Relaxed structures: In2AlP2As

In In2AlP2As, every P atom was replaced by N or Sb. Each began in the structure of In2AlP2As, and the atoms and the lattice relaxed within its symmetry.

In2AlP2As (P3m1), relaxed in r2SCAN (VASP):
{"group": "P3m1", "cell": {"a": 4.114, "c": 20.243}, "sites": [["Al", "1a", 0, 0, 0.9923], ["Al", "1b", "1/3", "2/3", 0.6716], ["As", "1a", 0, 0, 0.1129], ["As", "1c", "2/3", "1/3", 0.4617], ["In", "1a", 0, 0, 0.5115], ["In", "1b", "1/3", "2/3", 0.1626], ["In", "1c", "2/3", "1/3", 0.332], ["In", "1c", "2/3", "1/3", 0.8321], ["P", "1a", 0, 0, 0.6382], ["P", "1b", "1/3", "2/3", 0.2882], ["P", "1b", "1/3", "2/3", 0.788], ["P", "1c", "2/3", "1/3", 0.9589]]}

In2AlP2As (P3m1), relaxed in LDA (Quantum ESPRESSO):
{"group": "P3m1", "cell": {"a": 4.069, "c": 19.984}, "sites": [["Al", "1a", 0, 0, 0.9919], ["Al", "1b", "1/3", "2/3", 0.6712], ["As", "1a", 0, 0, 0.1132], ["As", "1c", "2/3", "1/3", 0.4617], ["In", "1a", 0, 0, 0.5116], ["In", "1b", "1/3", "2/3", 0.1629], ["In", "1c", "2/3", "1/3", 0.3319], ["In", "1c", "2/3", "1/3", 0.8321], ["P", "1a", 0, 0, 0.6381], ["P", "1b", "1/3", "2/3", 0.2884], ["P", "1b", "1/3", "2/3", 0.7883], ["P", "1c", "2/3", "1/3", 0.9588]]}

In2AlP2As (P3m1), relaxed in BEEF-vdW (VASP):
{"group": "P3m1", "cell": {"a": 4.162, "c": 20.511}, "sites": [["Al", "1a", 0, 0, 0.9914], ["Al", "1b", "1/3", "2/3", 0.6722], ["As", "1a", 0, 0, 0.112], ["As", "1c", "2/3", "1/3", 0.4621], ["In", "1a", 0, 0, 0.5126], ["In", "1b", "1/3", "2/3", 0.1623], ["In", "1c", "2/3", "1/3", 0.3318], ["In", "1c", "2/3", "1/3", 0.8319], ["P", "1a", 0, 0, 0.6393], ["P", "1b", "1/3", "2/3", 0.2879], ["P", "1b", "1/3", "2/3", 0.7878], ["P", "1c", "2/3", "1/3", 0.9586]]}

In2AlN2As (P3m1), unstable to distortion according to a learned potential, relaxed in r2SCAN (VASP):
{"group": "P3m1", "cell": {"a": 3.222, "c": 23.002}, "sites": [["Al", "1a", 0, 0, 0.945], ["Al", "1b", "1/3", "2/3", 0.7035], ["As", "1a", 0, 0, 0.0544], ["As", "1c", "2/3", "1/3", 0.4445], ["In", "1a", 0, 0, 0.5826], ["In", "1b", "1/3", "2/3", 0.194], ["In", "1c", "2/3", "1/3", 0.3293], ["In", "1c", "2/3", "1/3", 0.8247], ["N", "1a", 0, 0, 0.6798], ["N", "1b", "1/3", "2/3", 0.2873], ["N", "1b", "1/3", "2/3", 0.7846], ["N", "1c", "2/3", "1/3", 0.9203]]}

In2AlN2As (P3m1), unstable to distortion according to a learned potential, relaxed in PBEsol (VASP):
{"group": "P3m1", "cell": {"a": 3.213, "c": 22.537}, "sites": [["Al", "1a", 0, 0, 0.9481], ["Al", "1b", "1/3", "2/3", 0.7017], ["As", "1a", 0, 0, 0.0606], ["As", "1c", "2/3", "1/3", 0.4465], ["In", "1a", 0, 0, 0.5785], ["In", "1b", "1/3", "2/3", 0.1896], ["In", "1c", "2/3", "1/3", 0.3285], ["In", "1c", "2/3", "1/3", 0.8257], ["N", "1a", 0, 0, 0.6775], ["N", "1b", "1/3", "2/3", 0.2854], ["N", "1b", "1/3", "2/3", 0.7848], ["N", "1c", "2/3", "1/3", 0.9231]]}

In2AlN2As (P3m1), unstable to distortion according to a learned potential, relaxed in LDA (Quantum ESPRESSO):
{"group": "P3m1", "cell": {"a": 3.182, "c": 22.332}, "sites": [["Al", "1a", 0, 0, 0.9482], ["Al", "1b", "1/3", "2/3", 0.7015], ["As", "1a", 0, 0, 0.0607], ["As", "1c", "2/3", "1/3", 0.4466], ["In", "1a", 0, 0, 0.5782], ["In", "1b", "1/3", "2/3", 0.1903], ["In", "1c", "2/3", "1/3", 0.3287], ["In", "1c", "2/3", "1/3", 0.8257], ["N", "1a", 0, 0, 0.677], ["N", "1b", "1/3", "2/3", 0.2857], ["N", "1b", "1/3", "2/3", 0.7847], ["N", "1c", "2/3", "1/3", 0.9228]]}

In2AlN2As (P3m1), unstable to distortion according to a learned potential, relaxed in BEEF-vdW (VASP):
{"group": "P3m1", "cell": {"a": 3.273, "c": 23.399}, "sites": [["Al", "1a", 0, 0, 0.944], ["Al", "1b", "1/3", "2/3", 0.7047], ["As", "1a", 0, 0, 0.053], ["As", "1c", "2/3", "1/3", 0.4437], ["In", "1a", 0, 0, 0.584], ["In", "1b", "1/3", "2/3", 0.1934], ["In", "1c", "2/3", "1/3", 0.3284], ["In", "1c", "2/3", "1/3", 0.8246], ["N", "1a", 0, 0, 0.6817], ["N", "1b", "1/3", "2/3", 0.2869], ["N", "1b", "1/3", "2/3", 0.7853], ["N", "1c", "2/3", "1/3", 0.9203]]}

In2AlSb2As (P3m1), relaxed in r2SCAN (VASP):
{"group": "P3m1", "cell": {"a": 4.444, "c": 21.752}, "sites": [["Al", "1a", 0, 0, 0.0068], ["Al", "1b", "1/3", "2/3", 0.6659], ["As", "1a", 0, 0, 0.1198], ["As", "1c", "2/3", "1/3", 0.4581], ["In", "1a", 0, 0, 0.496], ["In", "1b", "1/3", "2/3", 0.1578], ["In", "1c", "2/3", "1/3", 0.3368], ["In", "1c", "2/3", "1/3", 0.8378], ["Sb", "1a", 0, 0, 0.627], ["Sb", "1b", "1/3", "2/3", 0.2878], ["Sb", "1b", "1/3", "2/3", 0.7886], ["Sb", "1c", "2/3", "1/3", 0.9676]]}

In2AlSb2As (P3m1), relaxed in PBEsol (VASP):
{"group": "P3m1", "cell": {"a": 4.428, "c": 21.659}, "sites": [["Al", "1a", 0, 0, 0.0066], ["Al", "1b", "1/3", "2/3", 0.6658], ["As", "1a", 0, 0, 0.1202], ["As", "1c", "2/3", "1/3", 0.4582], ["In", "1a", 0, 0, 0.4959], ["In", "1b", "1/3", "2/3", 0.1579], ["In", "1c", "2/3", "1/3", 0.3368], ["In", "1c", "2/3", "1/3", 0.8378], ["Sb", "1a", 0, 0, 0.6268], ["Sb", "1b", "1/3", "2/3", 0.2879], ["Sb", "1b", "1/3", "2/3", 0.7887], ["Sb", "1c", "2/3", "1/3", 0.9675]]}

In2AlSb2As (P3m1), relaxed in LDA (Quantum ESPRESSO):
{"group": "P3m1", "cell": {"a": 4.38, "c": 21.421}, "sites": [["Al", "1a", 0, 0, 0.0064], ["Al", "1b", "1/3", "2/3", 0.6657], ["As", "1a", 0, 0, 0.1202], ["As", "1c", "2/3", "1/3", 0.4583], ["In", "1a", 0, 0, 0.496], ["In", "1b", "1/3", "2/3", 0.158], ["In", "1c", "2/3", "1/3", 0.3368], ["In", "1c", "2/3", "1/3", 0.8378], ["Sb", "1a", 0, 0, 0.6268], ["Sb", "1b", "1/3", "2/3", 0.2879], ["Sb", "1b", "1/3", "2/3", 0.7887], ["Sb", "1c", "2/3", "1/3", 0.9674]]}

In2AlSb2As (P3m1), relaxed in BEEF-vdW (VASP):
{"group": "P3m1", "cell": {"a": 4.518, "c": 22.132}, "sites": [["Al", "1a", 0, 0, 0.0062], ["Al", "1b", "1/3", "2/3", 0.6664], ["As", "1a", 0, 0, 0.1187], ["As", "1c", "2/3", "1/3", 0.4583], ["In", "1a", 0, 0, 0.4968], ["In", "1b", "1/3", "2/3", 0.1573], ["In", "1c", "2/3", "1/3", 0.3368], ["In", "1c", "2/3", "1/3", 0.8377], ["Sb", "1a", 0, 0, 0.628], ["Sb", "1b", "1/3", "2/3", 0.2876], ["Sb", "1b", "1/3", "2/3", 0.7884], ["Sb", "1c", "2/3", "1/3", 0.9677]]}
